La3CSb (P63/mmc)

The starting structure is a calculated one from the Alexandria database (agm005771166).

The geometry is from r2SCAN (our DFT code, 500 eV cutoff) under symmetry constraints. Single-point runs followed with the hybrid HSE06 (our DFT code). Values from PBEsol (our DFT code) and the machine-learned potential PET-MAD-S 1.6 follow a separate relaxation.

Computing times, on virtual CPUs of a shared AMD EPYC server
Method | k-points | One run
r2SCAN (our DFT code) | 6×6×5 | 57 s on 1 CPU
r2SCAN (VASP) | 6×6×5 | not given
PBEsol (our DFT code) | 6×6×5 | 34 s on 1 CPU
r2SCAN+SOC (our DFT code) | 6×6×5 | 85 s on 2 CPUs
HLE17 (VASP) | 6×6×5 | not given
HSE06 (our DFT code) | 6×6×5 | 58 s on 8 CPUs
HISS (our DFT code) | 6×6×5 | 60 s on 8 CPUs
PET-MAD-S 1.6 | n/a | under 1 s on 1 CPU
One run is the wall time to compute the 10-atom cell from scratch, at fixed geometry with those k-points, plus any analysis of its bands, orbitals and charges, which differs between methods.

The formation energy's elemental references include diamond-cubic C. HSE06 tends to make a metal's bands too wide and its moments too large, so a GGA is often nearer to measurement. The density of states is a broadened average over interpolated bands, and can be 20% or more from the value at the Fermi level itself.

Property | r2SCAN | HSE06 | PBEsol | PET-MAD-S 1.6
Formation energy (eV/atom) | −0.788 | n/a | −0.640 | −0.715
Volume per atom (Å³) | 27.26 | n/a | 25.86 | 27.66
Bulk modulus (GPa) | n/a | n/a | 53 | 37
Density of states at E_F (states/eV per atom) | 0.96 | 0.80 | 0.95 | n/a
Shear modulus (GPa) | n/a | n/a | 25 | 11
Debye temperature from elasticity (K) | n/a | n/a | 212 | 144
Highest phonon at Γ (cm⁻¹) | n/a | n/a | 507 | 519

It has no band gap in r2SCAN, and the states at the Fermi level are mainly La d. It has none in HSE06 or HISS either. HLE17 in the program VASP disagrees on the density of states at E_F, giving 2.02 states/eV per atom.

At 0 K, PBEsol finds no imaginary vibration at the zone centre, though PET-MAD-S 1.6 finds a vibration that is very soft or unstable.

The crystal is hexagonal (P63/mmc). Its primitive cell in POSCAR format:
La3CSb
1.0
7.0946 0 0
-3.5473 6.1441 0
0 0 6.254
C Sb La
2 2 6
Direct
0 0 0.5
0 0 0
0.3333 0.6667 0.75
0.6667 0.3333 0.25
0.8356 0.6713 0.75
0.1644 0.3287 0.25
0.1644 0.8356 0.25
0.8356 0.1644 0.75
0.3287 0.1644 0.75
0.6713 0.8356 0.25